Computed properties of TiMoN (Cmmm)

The starting structure is that of Ti2N (P4_2/mnm), with half of the Ti replaced by Mo in one ordered arrangement.

PBE: plane-wave DFT (VASP), gave the structure
PET-OMat-S: machine-learned potential, relaxed for itself

Computing times, on virtual CPUs of a shared server
Method | k-points | One run
PBE (VASP) | 7×7×12 | 3.4 min on 1 CPU
r2SCAN (VASP) | 7×7×12 | 2.4 min on 4 CPUs
PET-OMat-S | n/a | under 1 s on 1 CPU
One run is the wall time to compute the 6-atom cell from scratch, at fixed geometry with those k-points, plus any analysis of its bands, orbitals and charges, which differs between methods.

A machine-learned potential finds that this structure, once disturbed, distorts and gains at least 59 meV per atom. The density of states is a broadened average over interpolated bands, and can be 20% or more from the value at the Fermi level itself.

The crystal is orthorhombic (Cmmm). Its primitive cell in POSCAR format:
TiMoN
1.0
3.5768 -3.4719 0
3.5768 3.4719 0
0 0 2.9827
N Ti Mo
2 2 2
Direct
0.5 0.5 0.5
0 0 0
0.2913 0.7087 0
0.7087 0.2913 0
0.7858 0.7858 0.5
0.2142 0.2142 0.5

At 0 K, PET-OMat-S finds it unstable, with imaginary vibration at the zone centre (down to 80i cm⁻¹).

Property | Method and value
Formation energy (eV/atom) | PBE gives −0.822, PET-OMat-S gives −0.844
Volume per atom (Å³) | PBE gives 12.35, PET-OMat-S gives 12.32
Density of states at E_F (states/eV per atom) | PBE gives 0.78

It has no band gap in PBE, and the states at the Fermi level are mainly Mo d and Ti d.